Relaxed structures: TaPd2

A uniaxial stress strained TaPd2 along [001]. Positive strain is tensile. The atoms and the rest of the lattice relaxed, so that the only stress is the imposed one.

TaPd2 (Immm), relaxed in OFR2 (VASP):
{"group": "Immm", "cell": {"a": 2.852, "b": 3.841, "c": 8.392}, "sites": [["Pd", "4i", 0, 0, 0.3346], ["Ta", "2a", 0, 0, 0]]}

TaPd2 (Immm), -0.75% uniaxial strain along [001], relaxed in r2SCAN (our DFT code):
{"group": "Immm", "cell": {"a": 2.874, "b": 3.859, "c": 8.38}, "sites": [["Pd", "4i", 0, 0, 0.3345], ["Ta", "2a", 0, 0, 0]]}

TaPd2 (Immm), -0.75% uniaxial strain along [001], relaxed in PBEsol (our DFT code):
{"group": "Immm", "cell": {"a": 2.844, "b": 3.862, "c": 8.315}, "sites": [["Pd", "4i", 0, 0, 0.3343], ["Ta", "2a", 0, 0, 0]]}

TaPd2 (Immm), -0.75% uniaxial strain along [001], relaxed in rVV10 (VASP):
{"group": "Immm", "cell": {"a": 2.922, "b": 3.925, "c": 8.506}, "sites": [["Pd", "4i", 0, 0, 0.3346], ["Ta", "2a", 0, 0, 0]]}

TaPd2 (Immm), -0.75% uniaxial strain along [001], relaxed in r2SCAN+SOC (our DFT code):
{"group": "Immm", "cell": {"a": 2.882, "b": 3.848, "c": 8.38}, "sites": [["Pd", "4i", 0, 0, 0.3346], ["Ta", "2a", 0, 0, 0]]}

TaPd2 (Immm), -0.75% uniaxial strain along [001], relaxed in OFR2 (VASP):
{"group": "Immm", "cell": {"a": 2.85, "b": 3.861, "c": 8.329}, "sites": [["Pd", "4i", 0, 0, 0.3342], ["Ta", "2a", 0, 0, 0]]}

TaPd2 (Immm), -0.75% uniaxial strain along [001], relaxed in HSE06 (our DFT code):
{"group": "Immm", "cell": {"a": 2.928, "b": 3.779, "c": 8.386}, "sites": [["Pd", "4i", 0, 0, 0.3352], ["Ta", "2a", 0, 0, 0]]}

TaPd2 (Immm), -0.75% uniaxial strain along [001], relaxed in HISS (our DFT code) (doubtful: it relaxed to a cell whose proportions differ from the given one's by over 8%):
{"group": "Immm", "cell": {"a": 2.99, "b": 3.699, "c": 8.365}, "sites": [["Pd", "4i", 0, 0, 0.3358], ["Ta", "2a", 0, 0, 0]]}

TaPd2 (Immm), -1.5% uniaxial strain along [001], relaxed in r2SCAN (our DFT code):
{"group": "Immm", "cell": {"a": 2.872, "b": 3.88, "c": 8.316}, "sites": [["Pd", "4i", 0, 0, 0.3341], ["Ta", "2a", 0, 0, 0]]}

TaPd2 (Immm), -1.5% uniaxial strain along [001], relaxed in PBEsol (our DFT code):
{"group": "Immm", "cell": {"a": 2.842, "b": 3.882, "c": 8.252}, "sites": [["Pd", "4i", 0, 0, 0.3339], ["Ta", "2a", 0, 0, 0]]}

TaPd2 (Immm), -1.5% uniaxial strain along [001], relaxed in rVV10 (VASP):
{"group": "Immm", "cell": {"a": 2.92, "b": 3.946, "c": 8.441}, "sites": [["Pd", "4i", 0, 0, 0.3343], ["Ta", "2a", 0, 0, 0]]}

TaPd2 (Immm), -1.5% uniaxial strain along [001], relaxed in r2SCAN+SOC (our DFT code):
{"group": "Immm", "cell": {"a": 2.88, "b": 3.868, "c": 8.316}, "sites": [["Pd", "4i", 0, 0, 0.3342], ["Ta", "2a", 0, 0, 0]]}

TaPd2 (Immm), -1.5% uniaxial strain along [001], relaxed in OFR2 (VASP):
{"group": "Immm", "cell": {"a": 2.848, "b": 3.882, "c": 8.266}, "sites": [["Pd", "4i", 0, 0, 0.3339], ["Ta", "2a", 0, 0, 0]]}

TaPd2 (Immm), -1.5% uniaxial strain along [001], relaxed in HSE06 (our DFT code):
{"group": "Immm", "cell": {"a": 2.923, "b": 3.802, "c": 8.322}, "sites": [["Pd", "4i", 0, 0, 0.3348], ["Ta", "2a", 0, 0, 0]]}

TaPd2 (Immm), -2.25% uniaxial strain along [001], relaxed in r2SCAN (our DFT code):
{"group": "Immm", "cell": {"a": 2.869, "b": 3.902, "c": 8.253}, "sites": [["Pd", "4i", 0, 0, 0.3337], ["Ta", "2a", 0, 0, 0]]}

TaPd2 (Immm), -2.25% uniaxial strain along [001], relaxed in PBEsol (our DFT code):
{"group": "Immm", "cell": {"a": 2.839, "b": 3.904, "c": 8.189}, "sites": [["Pd", "4i", 0, 0, 0.3336], ["Ta", "2a", 0, 0, 0]]}

TaPd2 (Immm), -2.25% uniaxial strain along [001], relaxed in rVV10 (VASP):
{"group": "Immm", "cell": {"a": 2.917, "b": 3.968, "c": 8.377}, "sites": [["Pd", "4i", 0, 0, 0.3339], ["Ta", "2a", 0, 0, 0]]}

TaPd2 (Immm), -2.25% uniaxial strain along [001], relaxed in r2SCAN+SOC (our DFT code):
{"group": "Immm", "cell": {"a": 2.877, "b": 3.89, "c": 8.253}, "sites": [["Pd", "4i", 0, 0, 0.3338], ["Ta", "2a", 0, 0, 0]]}

TaPd2 (Immm), -2.25% uniaxial strain along [001], relaxed in OFR2 (VASP):
{"group": "Immm", "cell": {"a": 2.845, "b": 3.904, "c": 8.203}, "sites": [["Pd", "4i", 0, 0, 0.3335], ["Ta", "2a", 0, 0, 0]]}

TaPd2 (Immm), -2.25% uniaxial strain along [001], relaxed in HSE06 (our DFT code):
{"group": "Immm", "cell": {"a": 2.914, "b": 3.831, "c": 8.259}, "sites": [["Pd", "4i", 0, 0, 0.3343], ["Ta", "2a", 0, 0, 0]]}

TaPd2 (Immm), -2.25% uniaxial strain along [001], other dimensions held, relaxed in r2SCAN (our DFT code):
{"group": "Immm", "cell": {"a": 2.876, "b": 3.839, "c": 8.253}, "sites": [["Pd", "4i", 0, 0, 0.334], ["Ta", "2a", 0, 0, 0]]}

TaPd2 (Immm), -2.25% uniaxial strain along [001], other dimensions held, relaxed in PBEsol (our DFT code):
{"group": "Immm", "cell": {"a": 2.846, "b": 3.842, "c": 8.189}, "sites": [["Pd", "4i", 0, 0, 0.3338], ["Ta", "2a", 0, 0, 0]]}

TaPd2 (Immm), -2.25% uniaxial strain along [001], other dimensions held, relaxed in rVV10 (VASP):
{"group": "Immm", "cell": {"a": 2.924, "b": 3.905, "c": 8.377}, "sites": [["Pd", "4i", 0, 0, 0.3341], ["Ta", "2a", 0, 0, 0]]}

TaPd2 (Immm), -2.25% uniaxial strain along [001], other dimensions held, relaxed in r2SCAN+SOC (our DFT code):
{"group": "Immm", "cell": {"a": 2.884, "b": 3.828, "c": 8.253}, "sites": [["Pd", "4i", 0, 0, 0.3341], ["Ta", "2a", 0, 0, 0]]}

TaPd2 (Immm), -2.25% uniaxial strain along [001], other dimensions held, relaxed in OFR2 (VASP):
{"group": "Immm", "cell": {"a": 2.852, "b": 3.841, "c": 8.203}, "sites": [["Pd", "4i", 0, 0, 0.3338], ["Ta", "2a", 0, 0, 0]]}

TaPd2 (Immm), -2.25% uniaxial strain along [001], other dimensions held, relaxed in HSE06 (our DFT code):
{"group": "Immm", "cell": {"a": 2.93, "b": 3.76, "c": 8.259}, "sites": [["Pd", "4i", 0, 0, 0.3346], ["Ta", "2a", 0, 0, 0]]}

TaPd2 (Immm), -2.25% uniaxial strain along [001], other dimensions held, relaxed in HISS (our DFT code):
{"group": "Immm", "cell": {"a": 2.983, "b": 3.69, "c": 8.238}, "sites": [["Pd", "4i", 0, 0, 0.3351], ["Ta", "2a", 0, 0, 0]]}
